Zn4Sn2Te3Se3 (C2/m)

Zn4Sn2Te3Se3 was derived from Pb2SnSe3 (C2/m; itself made from PbSe by substitution) by replacing 50% of the Se by Te in an ordered pattern, then replacing Pb by Zn.

Method
r2SCAN: meta-GGA DFT (VASP), gave the structure
HSE06: hybrid DFT (VASP), at the r2SCAN geometry
PBEsol: plane-wave DFT (GPAW), relaxed for itself
PET-OMat-S: machine-learned potential, relaxed for itself

Computing times, on virtual CPUs of a shared Intel Xeon server
Method | k-points | One run
r2SCAN (VASP) | 6×4×6 | not given
r2SCAN (GPAW) | 6×4×6 | 15 min on 8 CPUs
PBEsol (GPAW) | 6×4×6 | 7.4 min on 8 CPUs
HSE06 (VASP) | 4×2×4 | not given
PET-OMat-S | n/a | under 1 s on 1 CPU
One run is the wall time to compute the 12-atom cell from scratch, at fixed geometry with those k-points, plus any analysis of its bands, orbitals and charges, which differs between methods.

A machine-learned potential finds that this structure, once disturbed, distorts and gains at least 46 meV per atom. Spin-orbit coupling is left out of the properties listed below, though the crystal holds Te.

Structure
Monoclinic, C2/m (No. 12), with a = 21.212 Å, b = 4.097 Å, c = 7.602 Å, β = 102.5°
Te 4i (0.1592, 0, 0.395), 2a (0, 0, 0)
Se 4i (0.3237, 0, 0.083), 2d (0, 1/2, 1/2)
Sn 4i (0.0825, 0, 0.717)
Zn 4i (0.5803, 0, 0.270), 4i (0.2104, 0, 0.117)

Sn has 4 Se at 2.95 to 3.03 and 2 Te at 3.06 to 3.21 Å.

Properties
Method | Band gap (eV) | Formation energy (eV/atom) | Volume per atom (Å³) | Bulk modulus (GPa)
r2SCAN | 0.03 | −0.373 | 26.88 | n/a
HSE06 | 0.34 | n/a | n/a | n/a
PBEsol | 0.00 | −0.288 | 25.50 | n/a
PET-OMat-S | n/a | −0.338 | 27.79 | 31

Stability
At 0 K, PET-OMat-S finds it unstable, with imaginary vibration at the zone centre (down to 107i cm⁻¹).